Relaxed structures: SnZnS2

In SnZnS2, every S atom was replaced by Se or Te. Each began in the structure of SnZnS2, and the atoms and the lattice relaxed within its symmetry.

SnZnS2 (P-6m2), unstable to distortion according to a learned potential, relaxed in PBE+D2 (ABINIT):
{"group": "P-6m2", "cell": {"a": 3.816, "c": 16.858}, "sites": [["S", "2g", 0, 0, 0.387], ["S", "2h", "1/3", "2/3", 0.2025], ["Sn", "2g", 0, 0, 0.1174], ["Zn", "2h", "1/3", "2/3", 0.3658]]}

SnZnS2 (P-6m2), unstable to distortion according to a learned potential, relaxed in LDA (CP2K):
{"group": "P-6m2", "cell": {"a": 3.753, "c": 16.651}, "sites": [["S", "2g", 0, 0, 0.3912], ["S", "2h", "1/3", "2/3", 0.2094], ["Sn", "2g", 0, 0, 0.123], ["Zn", "2h", "1/3", "2/3", 0.3645]]}

SnZnSe2 (P-6m2), unstable to distortion according to a learned potential, relaxed in LDA (CP2K):
{"group": "P-6m2", "cell": {"a": 3.92, "c": 17.249}, "sites": [["Se", "2g", 0, 0, 0.3919], ["Se", "2h", "1/3", "2/3", 0.2033], ["Sn", "2g", 0, 0, 0.1154], ["Zn", "2h", "1/3", "2/3", 0.3571]]}

SnZnTe2 (P-6m2), unstable to distortion according to a learned potential, relaxed in rev-vdW-DF2 (VASP):
{"group": "P-6m2", "cell": {"a": 4.284, "c": 18.95}, "sites": [["Sn", "2g", 0, 0, 0.1072], ["Te", "2g", 0, 0, 0.3865], ["Te", "2h", "1/3", "2/3", 0.1943], ["Zn", "2h", "1/3", "2/3", 0.349]]}

SnZnTe2 (P-6m2), unstable to distortion according to a learned potential, relaxed in PBE+D2 (ABINIT):
{"group": "P-6m2", "cell": {"a": 4.229, "c": 18.633}, "sites": [["Sn", "2g", 0, 0, 0.1041], ["Te", "2g", 0, 0, 0.3868], ["Te", "2h", "1/3", "2/3", 0.1936], ["Zn", "2h", "1/3", "2/3", 0.3469]]}

SnZnTe2 (P-6m2), unstable to distortion according to a learned potential, relaxed in LDA (CP2K):
{"group": "P-6m2", "cell": {"a": 4.202, "c": 18.691}, "sites": [["Sn", "2g", 0, 0, 0.1049], ["Te", "2g", 0, 0, 0.3821], ["Te", "2h", "1/3", "2/3", 0.192], ["Zn", "2h", "1/3", "2/3", 0.3426]]}

SnZnSe2 (P-6m2), held on the lattice of SnZnS2, relaxed in rev-vdW-DF2 (VASP):
{"group": "P-6m2", "cell": {"a": 3.835, "c": 17.171}, "sites": [["Se", "2g", 0, 0, 0.401], ["Se", "2h", "1/3", "2/3", 0.2029], ["Sn", "2g", 0, 0, 0.1091], ["Zn", "2h", "1/3", "2/3", 0.3548]]}

SnZnSe2 (P-6m2), held on the lattice of SnZnS2, relaxed in LDA (CP2K):
{"group": "P-6m2", "cell": {"a": 3.753, "c": 16.655}, "sites": [["Se", "2g", 0, 0, 0.4024], ["Se", "2h", "1/3", "2/3", 0.2026], ["Sn", "2g", 0, 0, 0.107], ["Zn", "2h", "1/3", "2/3", 0.3529]]}
